Relaxed structures: RuFe2Pt

In RuFe2Pt, one Ru atom in 8 was replaced by Mn, Ag or Au. All runs used one cell of 32 atoms, in which the atoms and the lattice relaxed.

Mn substituting for Ru in RuFe2Pt (P4/mmm), 1 in 8, spin-polarized, relaxed in PBEsol (VASP):
{"group": "I-4m2", "cell": {"a": 7.615, "c": 14.013}, "sites": [["Fe", "8i", 0, 0.2494, 0.1262], ["Fe", "8i", 0, 0.2511, 0.6242], ["Fe", "8i", 0, 0.2511, 0.3756], ["Fe", "8i", 0, 0.2534, 0.8734], ["Mn", "2a", 0, 0, 0], ["Pt", "8g", 0.2466, 0.2466, 0], ["Pt", "8h", 0.2499, 0.2501, 0.25], ["Ru", "2b", 0, 0, 0.5], ["Ru", "2c", 0, 0.5, 0.25], ["Ru", "2d", 0, 0.5, 0.75], ["Ru", "4e", 0, 0, 0.2491], ["Ru", "4f", 0, 0.5, 0.5007]]}

Ag substituting for Ru in RuFe2Pt (P4/mmm), 1 in 8, spin-polarized, relaxed in PBEsol (VASP):
{"group": "I-4m2", "cell": {"a": 7.654, "c": 14.065}, "sites": [["Ag", "2a", 0, 0, 0], ["Fe", "8i", 0, 0.2509, 0.3746], ["Fe", "8i", 0, 0.2509, 0.6254], ["Fe", "8i", 0, 0.2573, 0.8726], ["Fe", "8i", 0, 0.2574, 0.1274], ["Pt", "8g", 0.2479, 0.2479, 0.5], ["Pt", "8h", 0.25, 0.25, 0.25], ["Ru", "2b", 0, 0, 0.5], ["Ru", "2c", 0, 0.5, 0.25], ["Ru", "2d", 0, 0.5, 0.75], ["Ru", "4e", 0, 0, 0.2486], ["Ru", "4f", 0, 0.5, 0.5]]}

Au substituting for Ru in RuFe2Pt (P4/mmm), 1 in 8, spin-polarized, relaxed in PBEsol (VASP):
{"group": "I4/mmm", "cell": {"a": 7.659, "c": 14.07}, "sites": [["Au", "2a", 0, 0, 0], ["Fe", "16n", 0, 0.2508, 0.3746], ["Fe", "16n", 0, 0.2569, 0.1275], ["Pt", "8f", 0.25, 0.25, 0.25], ["Pt", "8h", 0.2474, 0.2474, 0.5], ["Ru", "2b", 0, 0, 0.5], ["Ru", "4c", 0, 0.5, 0], ["Ru", "4d", 0, 0.5, 0.25], ["Ru", "4e", 0, 0, 0.2497]]}
